Monoclinic MnCo2Fe8 from first principles

This crystal was built from MnCo2Ni8 (C2/m) by replacing Ni by Fe.

Structure relaxed by PBEsol in the program VASP. Also run on that structure: r2SCAN (VASP). Relaxed separately: the machine-learned potential MACE-MPA-0.

Computing times, on virtual CPUs of a shared Intel Xeon server
Method | k-points | One run
PBEsol (VASP) | 8×6×8 | not given
r2SCAN (VASP) | 8×6×8 | not given
MACE-MPA-0 | n/a | 1.3 s on 1 CPU
PBEsol+DMFT (w2dynamics) | 12×6×12 | 23 min on 16 CPUs
One run is the wall time to compute the 11-atom cell from scratch, at fixed geometry with those k-points, plus any analysis of its bands, orbitals and charges, which differs between methods. DMFT's k-points and times are for primitive cells, which can have fewer atoms, and one run covers its bands and all the iterations of its loop.

The cell's proportions changed by 43% as it relaxed. The formation energy's elemental references include antiferromagnetic fcc Mn. The density of states is a broadened average over interpolated bands, and can be 20% or more from the value at the Fermi level itself. The spins were started parallel, and another order may lie lower.

The crystal is monoclinic, C2/m (No. 12), with a = 14.261 Å, b = 2.776 Å, c = 6.273 Å, β = 105.4°. Its sites are Mn 2a (0, 0, 0); Co 4i (0.2727, 0, 0.362); Fe 4i (0.0910, 0, 0.456), 4i (0.8178, 0, 0.091), 4i (0.6361, 0, 0.182), 4i (0.4543, 0, 0.271).

At 0 K, MACE-MPA-0 finds no imaginary vibration in a supercell of 22 atoms. In PBEsol it is unstable against its elements.

Property | PBEsol | MACE-MPA-0 | r2SCAN
Formation energy (eV/atom) | 0.027 | 0.001 | n/a
Spin moment per atom (μB) | 2.08 | n/a | 2.35
Volume per atom (Å³) | 10.88 | 11.72 | n/a
Bulk modulus (GPa) | n/a | 196 | n/a
Density of states within 0.4 eV of E_F (states/eV per atom) | 1.02 | n/a | 0.67

It has no band gap in PBEsol. Dynamical mean-field theory (PBEsol+DMFT in w2dynamics; U = 7.3 eV and J = 0.88 eV on Co d; U = 6.6 eV and J = 0.82 eV on Fe d; U = 6 eV and J = 0.76 eV on Mn d) describes the paramagnet at 600 K. Such results depend on U and J. The paramagnet is a bad metal, in which d electrons of Fe scatter too strongly to form quasiparticles, so it has no mass enhancement. It has unscreened d moments of up to 1.9 μB.